Relaxed structures: La2Sn

Films of La2Sn with (10-10) faces were cut to different thicknesses. Each has the bulk's composition, and bare surfaces. The in-plane lattice was held at the bulk's, and all atoms relaxed.

The (10-10) surface of La2Sn (P63/mmc), 4.9 Å film, relaxed in PBE:
6
Lattice="5.6743 0 0 0 6.9414 0 0 0 16.276" pbc="T T F"
La 0 5.206 6.332
Sn 0 1.735 6.783
La 2.837 0 8.138
La 2.837 3.471 8.138
Sn 0 5.206 9.493
La 0 1.735 9.944

The (10-10) surface of La2Sn (P63/mmc), 9.8 Å film, relaxed in PBE:
12
Lattice="5.6743 0 0 0 6.9414 0 0 0 21.19" pbc="T T F"
La 0 5.206 6.59
Sn 0 1.735 6.722
La 2.837 0.158 7.977
La 2.837 3.313 7.977
Sn 0 5.206 9.779
La 0 1.735 9.923
La 2.837 5.206 11.267
Sn 2.837 1.735 11.411
La 0 3.628 13.213
La 0 6.784 13.213
Sn 2.837 5.206 14.468
La 2.837 1.735 14.6

The (10-10) surface of La2Sn (P63/mmc), 14.7 Å film, relaxed in PBE:
18
Lattice="5.6743 0 0 0 6.9414 0 0 0 26.1039" pbc="T T F"
La 0 5.206 6.568
Sn 0 1.735 6.689
La 2.837 0.154 7.997
La 2.837 3.317 7.997
Sn 0 5.206 9.777
La 0 1.735 9.873
Sn 2.837 1.735 11.44
La 2.837 5.206 11.376
La 0 0 13.052
La 0 3.471 13.052
La 2.837 1.735 14.728
Sn 2.837 5.206 14.664
La 0 5.206 16.231
Sn 0 1.735 16.327
La 2.837 3.625 18.107
La 2.837 6.788 18.107
Sn 0 5.206 19.415
La 0 1.735 19.536

The (10-10) surface of La2Sn (P63/mmc), 19.7 Å film, relaxed in PBE:
24
Lattice="5.6743 0 0 0 6.9414 0 0 0 31.0179" pbc="T T F"
La 0 5.206 6.598
Sn 0 1.735 6.724
La 2.837 0.159 7.977
La 2.837 3.312 7.977
Sn 0 5.206 9.796
La 0 1.735 9.937
La 2.837 5.206 11.331
Sn 2.837 1.735 11.359
La 0 3.654 13.153
La 0 6.758 13.153
La 2.837 1.735 14.571
Sn 2.837 5.206 14.638
Sn 0 1.735 16.38
La 0 5.206 16.447
La 2.837 0.183 17.865
La 2.837 3.288 17.865
La 0 1.735 19.687
Sn 0 5.206 19.658
La 2.837 5.206 21.081
Sn 2.837 1.735 21.222
La 0 3.63 23.041
La 0 6.782 23.041
Sn 2.837 5.206 24.294
La 2.837 1.735 24.42
